Relaxed structures: Ca2Ag4Al5

In Ca2Ag4Al5, one Al atom in 15 (site 3 of 3) was replaced by Zn, Cd or Sn. All runs used one cell of 33 atoms, in which the atoms and the lattice relaxed.

Ca2Ag4Al5 (Fmmm), relaxed in r2SCAN+rVV10:
{"group": "Fmmm", "cell": {"a": 5.454, "b": 9.402, "c": 17.187}, "sites": [["Ag", "16m", 0, 0.1626, 0.1298], ["Al", "4a", 0, 0, 0], ["Al", "8e", 0.25, 0.25, 0], ["Al", "8f", 0.25, 0.25, 0.25], ["Ca", "8i", 0, 0, 0.3791]]}

Ca2Ag4Al5 (Fmmm), relaxed in HSE12s:
{"group": "Fmmm", "cell": {"a": 5.497, "b": 9.488, "c": 17.431}, "sites": [["Ag", "16m", 0, 0.1641, 0.1296], ["Al", "4a", 0, 0, 0], ["Al", "8e", 0.25, 0.25, 0], ["Al", "8f", 0.25, 0.25, 0.25], ["Ca", "8i", 0, 0, 0.3807]]}

Ca2Ag4Al5 (Fmmm), relaxed in HSE06:
{"group": "Fmmm", "cell": {"a": 5.492, "b": 9.48, "c": 17.366}, "sites": [["Ag", "16m", 0, 0.1638, 0.1296], ["Al", "4a", 0, 0, 0], ["Al", "8e", 0.25, 0.25, 0], ["Al", "8f", 0.25, 0.25, 0.25], ["Ca", "8i", 0, 0, 0.38]]}

Zn substituting for Al (site 3 of 3) in Ca2Ag4Al5 (Fmmm), 1 in 15, relaxed in r2SCAN:
{"group": "F222", "cell": {"a": 9.411, "b": 16.4, "c": 17.262}, "sites": [["Ag", "16k", 0.0868, 0.084, 0.1213], ["Ag", "16k", 0.0872, 0.2498, 0.8801], ["Ag", "16k", 0.0882, 0.0834, 0.3802], ["Al", "4b", 0, 0, 0.5], ["Al", "4d", 0.25, 0.25, 0.75], ["Al", "8f", 0, 0.1643, 0], ["Al", "8f", 0, 0.1672, 0.5], ["Al", "8g", 0, 0, 0.25], ["Al", "8i", 0.25, 0.0834, 0.25], ["Al", "16k", 0.0005, 0.1668, 0.7495], ["Ca", "8h", 0.25, 0.25, 0.1293], ["Ca", "16k", 0.249, 0.0829, 0.8713], ["Zn", "4a", 0, 0, 0]]}

Zn substituting for Al (site 3 of 3) in Ca2Ag4Al5 (Fmmm), 1 in 15, relaxed in PBEsol:
{"group": "F222", "cell": {"a": 9.316, "b": 16.366, "c": 17.125}, "sites": [["Ag", "16k", 0.0878, 0.0838, 0.1213], ["Ag", "16k", 0.0884, 0.2496, 0.8802], ["Ag", "16k", 0.0892, 0.0835, 0.3803], ["Al", "4b", 0, 0, 0.5], ["Al", "4d", 0.25, 0.25, 0.75], ["Al", "8f", 0, 0.1639, 0], ["Al", "8f", 0, 0.1673, 0.5], ["Al", "8g", 0, 0, 0.2502], ["Al", "8i", 0.25, 0.0834, 0.25], ["Al", "16k", 0.0005, 0.1668, 0.7495], ["Ca", "8h", 0.25, 0.25, 0.1293], ["Ca", "16k", 0.249, 0.0828, 0.8714], ["Zn", "4a", 0, 0, 0]]}

Zn substituting for Al (site 3 of 3) in Ca2Ag4Al5 (Fmmm), 1 in 15, relaxed in r2SCAN+rVV10:
{"group": "F222", "cell": {"a": 9.357, "b": 16.361, "c": 17.204}, "sites": [["Ag", "16k", 0.0874, 0.0838, 0.1212], ["Ag", "16k", 0.0877, 0.2497, 0.8802], ["Ag", "16k", 0.0887, 0.0834, 0.3803], ["Al", "4b", 0, 0, 0.5], ["Al", "4d", 0.25, 0.25, 0.75], ["Al", "8f", 0, 0.1642, 0], ["Al", "8f", 0, 0.1672, 0.5], ["Al", "8g", 0, 0, 0.25], ["Al", "8i", 0.25, 0.0834, 0.25], ["Al", "16k", 0.0005, 0.1668, 0.7495], ["Ca", "8h", 0.25, 0.25, 0.129], ["Ca", "16k", 0.2489, 0.0829, 0.8718], ["Zn", "4a", 0, 0, 0]]}

Zn substituting for Al (site 3 of 3) in Ca2Ag4Al5 (Fmmm), 1 in 15, relaxed in HSE12s:
{"group": "F222", "cell": {"a": 9.445, "b": 16.515, "c": 17.464}, "sites": [["Ag", "16k", 0.0857, 0.0846, 0.6215], ["Ag", "16k", 0.0863, 0.2499, 0.1201], ["Ag", "16k", 0.0873, 0.0833, 0.88], ["Al", "4a", 0, 0, 0], ["Al", "4c", 0.25, 0.25, 0.25], ["Al", "8f", 0, 0.1653, 0.5], ["Al", "8f", 0, 0.1667, 0], ["Al", "8g", 0, 0, 0.2503], ["Al", "8i", 0.25, 0.0834, 0.75], ["Al", "16k", 0.0006, 0.1669, 0.2494], ["Ca", "8h", 0.25, 0.25, 0.6306], ["Ca", "16k", 0.2491, 0.0829, 0.3696], ["Zn", "4b", 0, 0, 0.5]]}

Zn substituting for Al (site 3 of 3) in Ca2Ag4Al5 (Fmmm), 1 in 15, relaxed in HSE06:
{"group": "F222", "cell": {"a": 9.431, "b": 16.498, "c": 17.398}, "sites": [["Ag", "16k", 0.086, 0.0845, 0.1216], ["Ag", "16k", 0.0867, 0.25, 0.62], ["Ag", "16k", 0.0876, 0.0833, 0.38], ["Al", "4b", 0, 0, 0.5], ["Al", "4d", 0.25, 0.25, 0.75], ["Al", "8f", 0, 0.165, 0], ["Al", "8f", 0, 0.1668, 0.5], ["Al", "8g", 0, 0, 0.2498], ["Al", "8i", 0.25, 0.0834, 0.25], ["Al", "16k", 0.0006, 0.1668, 0.7494], ["Ca", "8h", 0.25, 0.25, 0.1301], ["Ca", "16k", 0.249, 0.0829, 0.8702], ["Zn", "4a", 0, 0, 0]]}

Cd substituting for Al (site 3 of 3) in Ca2Ag4Al5 (Fmmm), 1 in 15, relaxed in r2SCAN:
{"group": "F222", "cell": {"a": 9.392, "b": 16.516, "c": 17.384}, "sites": [["Ag", "16k", 0.0873, 0.2491, 0.6201], ["Ag", "16k", 0.0874, 0.0831, 0.38], ["Ag", "16k", 0.0884, 0.0892, 0.124], ["Al", "4b", 0, 0, 0.5], ["Al", "4d", 0.25, 0.25, 0.75], ["Al", "8f", 0, 0.1656, 0.5], ["Al", "8f", 0, 0.1686, 0], ["Al", "8g", 0, 0, 0.2495], ["Al", "8i", 0.25, 0.0832, 0.25], ["Al", "16k", 0.0013, 0.1669, 0.7486], ["Ca", "8h", 0.25, 0.25, 0.1306], ["Ca", "16k", 0.2485, 0.0826, 0.8686], ["Cd", "4a", 0, 0, 0]]}

Cd substituting for Al (site 3 of 3) in Ca2Ag4Al5 (Fmmm), 1 in 15, relaxed in PBEsol:
{"group": "F222", "cell": {"a": 9.304, "b": 16.47, "c": 17.24}, "sites": [["Ag", "16k", 0.0881, 0.0832, 0.38], ["Ag", "16k", 0.0885, 0.2493, 0.62], ["Ag", "16k", 0.0894, 0.0891, 0.124], ["Al", "4b", 0, 0, 0.5], ["Al", "4d", 0.25, 0.25, 0.75], ["Al", "8f", 0, 0.1659, 0.5], ["Al", "8f", 0, 0.1679, 0], ["Al", "8g", 0, 0, 0.2496], ["Al", "8i", 0.25, 0.0832, 0.25], ["Al", "16k", 0.0013, 0.1669, 0.7486], ["Ca", "8h", 0.25, 0.25, 0.1304], ["Ca", "16k", 0.2484, 0.0824, 0.8691], ["Cd", "4a", 0, 0, 0]]}

Cd substituting for Al (site 3 of 3) in Ca2Ag4Al5 (Fmmm), 1 in 15, relaxed in r2SCAN+rVV10:
{"group": "F222", "cell": {"a": 9.34, "b": 16.472, "c": 17.325}, "sites": [["Ag", "16k", 0.0878, 0.2491, 0.62], ["Ag", "16k", 0.0878, 0.0831, 0.3801], ["Ag", "16k", 0.0889, 0.0891, 0.1238], ["Al", "4b", 0, 0, 0.5], ["Al", "4d", 0.25, 0.25, 0.75], ["Al", "8f", 0, 0.1657, 0.5], ["Al", "8f", 0, 0.1685, 0], ["Al", "8g", 0, 0, 0.2495], ["Al", "8i", 0.25, 0.0832, 0.25], ["Al", "16k", 0.0013, 0.1669, 0.7486], ["Ca", "8h", 0.25, 0.25, 0.1302], ["Ca", "16k", 0.2484, 0.0825, 0.8692], ["Cd", "4a", 0, 0, 0]]}

Cd substituting for Al (site 3 of 3) in Ca2Ag4Al5 (Fmmm), 1 in 15, relaxed in HSE12s:
{"group": "F222", "cell": {"a": 9.443, "b": 16.612, "c": 17.572}, "sites": [["Ag", "16k", 0.0864, 0.2489, 0.6203], ["Ag", "16k", 0.0864, 0.083, 0.3798], ["Ag", "16k", 0.0872, 0.0893, 0.1242], ["Al", "4b", 0, 0, 0.5], ["Al", "4d", 0.25, 0.25, 0.75], ["Al", "8f", 0, 0.1654, 0.5], ["Al", "8f", 0, 0.1691, 0], ["Al", "8g", 0, 0, 0.2494], ["Al", "8i", 0.25, 0.0833, 0.25], ["Al", "16k", 0.0013, 0.167, 0.7485], ["Ca", "8h", 0.25, 0.25, 0.1314], ["Ca", "16k", 0.2487, 0.0826, 0.8677], ["Cd", "4a", 0, 0, 0]]}

Cd substituting for Al (site 3 of 3) in Ca2Ag4Al5 (Fmmm), 1 in 15, relaxed in HSE06:
{"group": "F222", "cell": {"a": 9.429, "b": 16.596, "c": 17.507}, "sites": [["Ag", "16k", 0.0867, 0.2489, 0.1202], ["Ag", "16k", 0.0868, 0.0831, 0.8799], ["Ag", "16k", 0.0875, 0.0893, 0.6243], ["Al", "4a", 0, 0, 0], ["Al", "4c", 0.25, 0.25, 0.25], ["Al", "8f", 0, 0.1655, 0], ["Al", "8f", 0, 0.1688, 0.5], ["Al", "8g", 0, 0, 0.2505], ["Al", "8i", 0.25, 0.0833, 0.75], ["Al", "16k", 0.0014, 0.167, 0.2485], ["Ca", "8h", 0.25, 0.25, 0.6309], ["Ca", "16k", 0.2486, 0.0826, 0.3682], ["Cd", "4b", 0, 0, 0.5]]}

Sn substituting for Al (site 3 of 3) in Ca2Ag4Al5 (Fmmm), 1 in 15, relaxed in r2SCAN:
{"group": "F222", "cell": {"a": 9.495, "b": 16.476, "c": 17.347}, "sites": [["Ag", "16k", 0.0841, 0.0835, 0.3791], ["Ag", "16k", 0.0873, 0.2494, 0.6202], ["Ag", "16k", 0.0899, 0.0893, 0.1238], ["Al", "4b", 0, 0, 0.5], ["Al", "4d", 0.25, 0.25, 0.75], ["Al", "8f", 0, 0.1644, 0.5], ["Al", "8f", 0, 0.171, 0], ["Al", "8g", 0, 0, 0.2504], ["Al", "8i", 0.25, 0.083, 0.25], ["Al", "16k", 0.0016, 0.1666, 0.7491], ["Ca", "8h", 0.25, 0.25, 0.1309], ["Ca", "16k", 0.2492, 0.0823, 0.8696], ["Sn", "4a", 0, 0, 0]]}

Sn substituting for Al (site 3 of 3) in Ca2Ag4Al5 (Fmmm), 1 in 15, relaxed in PBEsol:
{"group": "F222", "cell": {"a": 9.388, "b": 16.462, "c": 17.201}, "sites": [["Ag", "16k", 0.0852, 0.0835, 0.3791], ["Ag", "16k", 0.0886, 0.2493, 0.6201], ["Ag", "16k", 0.0913, 0.0895, 0.1233], ["Al", "4b", 0, 0, 0.5], ["Al", "4d", 0.25, 0.25, 0.75], ["Al", "8f", 0, 0.1645, 0.5], ["Al", "8f", 0, 0.1709, 0], ["Al", "8g", 0, 0, 0.25], ["Al", "8i", 0.25, 0.0829, 0.25], ["Al", "16k", 0.0015, 0.1666, 0.7492], ["Ca", "8h", 0.25, 0.25, 0.1309], ["Ca", "16k", 0.249, 0.0823, 0.8694], ["Sn", "4a", 0, 0, 0]]}

Sn substituting for Al (site 3 of 3) in Ca2Ag4Al5 (Fmmm), 1 in 15, relaxed in r2SCAN+rVV10:
{"group": "F222", "cell": {"a": 9.436, "b": 16.438, "c": 17.29}, "sites": [["Ag", "16k", 0.0847, 0.0835, 0.3792], ["Ag", "16k", 0.0879, 0.2494, 0.6201], ["Ag", "16k", 0.0905, 0.0893, 0.1235], ["Al", "4b", 0, 0, 0.5], ["Al", "4d", 0.25, 0.25, 0.75], ["Al", "8f", 0, 0.1644, 0.5], ["Al", "8f", 0, 0.171, 0], ["Al", "8g", 0, 0, 0.2503], ["Al", "8i", 0.25, 0.083, 0.25], ["Al", "16k", 0.0015, 0.1666, 0.7492], ["Ca", "8h", 0.25, 0.25, 0.1305], ["Ca", "16k", 0.2491, 0.0823, 0.87], ["Sn", "4a", 0, 0, 0]]}

Sn substituting for Al (site 3 of 3) in Ca2Ag4Al5 (Fmmm), 1 in 15, relaxed in HSE12s:
{"group": "F222", "cell": {"a": 9.551, "b": 16.557, "c": 17.514}, "sites": [["Ag", "16k", 0.083, 0.0836, 0.379], ["Ag", "16k", 0.0862, 0.2495, 0.6204], ["Ag", "16k", 0.0889, 0.0888, 0.1237], ["Al", "4b", 0, 0, 0.5], ["Al", "4d", 0.25, 0.25, 0.75], ["Al", "8f", 0, 0.1643, 0.5], ["Al", "8f", 0, 0.1709, 0], ["Al", "8g", 0, 0, 0.2505], ["Al", "8i", 0.25, 0.083, 0.25], ["Al", "16k", 0.0016, 0.1665, 0.7492], ["Ca", "8h", 0.25, 0.25, 0.1318], ["Ca", "16k", 0.2491, 0.0823, 0.869], ["Sn", "4a", 0, 0, 0]]}

Sn substituting for Al (site 3 of 3) in Ca2Ag4Al5 (Fmmm), 1 in 15, relaxed in HSE06:
{"group": "F222", "cell": {"a": 9.539, "b": 16.542, "c": 17.452}, "sites": [["Ag", "16k", 0.0834, 0.0836, 0.379], ["Ag", "16k", 0.0865, 0.2495, 0.6204], ["Ag", "16k", 0.0891, 0.0889, 0.1238], ["Al", "4b", 0, 0, 0.5], ["Al", "4d", 0.25, 0.25, 0.75], ["Al", "8f", 0, 0.1643, 0.5], ["Al", "8f", 0, 0.1708, 0], ["Al", "8g", 0, 0, 0.2505], ["Al", "8i", 0.25, 0.083, 0.25], ["Al", "16k", 0.0017, 0.1665, 0.7492], ["Ca", "8h", 0.25, 0.25, 0.1312], ["Ca", "16k", 0.2491, 0.0823, 0.8695], ["Sn", "4a", 0, 0, 0]]}
